Computed properties of Li8Rh4Al3Ga (P-43m)

Li8Rh4Al3Ga was derived from Li2RhGa (F-43m) by replacing 75% of the Ga by Al in an ordered pattern.

Method
The geometry is from r2SCAN (VASP, 520 eV cutoff) under symmetry constraints. Values from PBEsol (GPAW), LAK (VASP) and SCAN+rVV10 (VASP) follow a separate relaxation.

Computing times, on virtual CPUs of a shared AMD EPYC server
Method | k-points | One run
r2SCAN (VASP) | 5×5×5 | not given
PBEsol (GPAW) | 5×5×5 | 34 s on 2 CPUs
LAK (VASP) | 5×5×5 | not given
SCAN+rVV10 (VASP) | 5×5×5 | not given
One run is the wall time to compute the 16-atom cell from scratch, at fixed geometry with those k-points, plus any analysis of its bands, orbitals and charges, which differs between methods.

Optical values are for the mean permittivity over polarisations, from direct transitions, broadened by 0.1 eV or more, and lack excitons, local fields and phonons. They have a k-mesh of their own (8×8×8), which can leave them a few per cent off. Free electrons have Gaussian fillings of 0.2 eV here, and an assumed damping of 0.1 eV. In tests on known metals, the reflectance of orange or red light was typically 5 points off, but up to 30 in coloured ones such as copper and gold. In tests on known crystals, the index and extinction at 193 nm were typically 0.1 off, and at times 0.6. SCAN+rVV10 is the meta-GGA SCAN with nonlocal correlation for dispersion forces. The density of states is a broadened average over interpolated bands, and can be 20% or more from the value at the Fermi level itself.

Structure
data_Li8Rh4Al3Ga
_symmetry_space_group_name_H-M 'P-43m'
_symmetry_Int_Tables_number 215
_cell_length_a 5.95
_cell_length_b 5.95
_cell_length_c 5.95
_cell_angle_alpha 90
_cell_angle_beta 90
_cell_angle_gamma 90
loop_
_atom_site_label
_atom_site_fract_x
_atom_site_fract_y
_atom_site_fract_z
Li1 0.2451 0.2451 0.2451
Li2 0.5 0.5 0.5
Li3 0 0 0.5
Ga1 0 0 0
Al1 0 0.5 0.5
Rh1 0.2519 0.2519 0.7481

Properties
Property | r2SCAN | PBEsol | LAK | SCAN+rVV10
Formation energy (eV/atom) | −0.512 | −0.446 | −0.492 | −0.561
Volume per atom (Å³) | 13.17 | 13.23 | 13.61 | 12.88
Reflectance at 589 nm (%) | 68.7 | 68.5 | 67.6 | 68.8
Refractive index at 589 nm | 1.70 | 1.65 | 1.72 | 1.80
Extinction coefficient at 193 nm | 1.15 | 1.12 | 1.16 | 1.15
Density of states within 0.4 eV of E_F (states/eV per atom) | 0.29 | 0.31 | 0.30 | 0.28

It has no band gap in r2SCAN.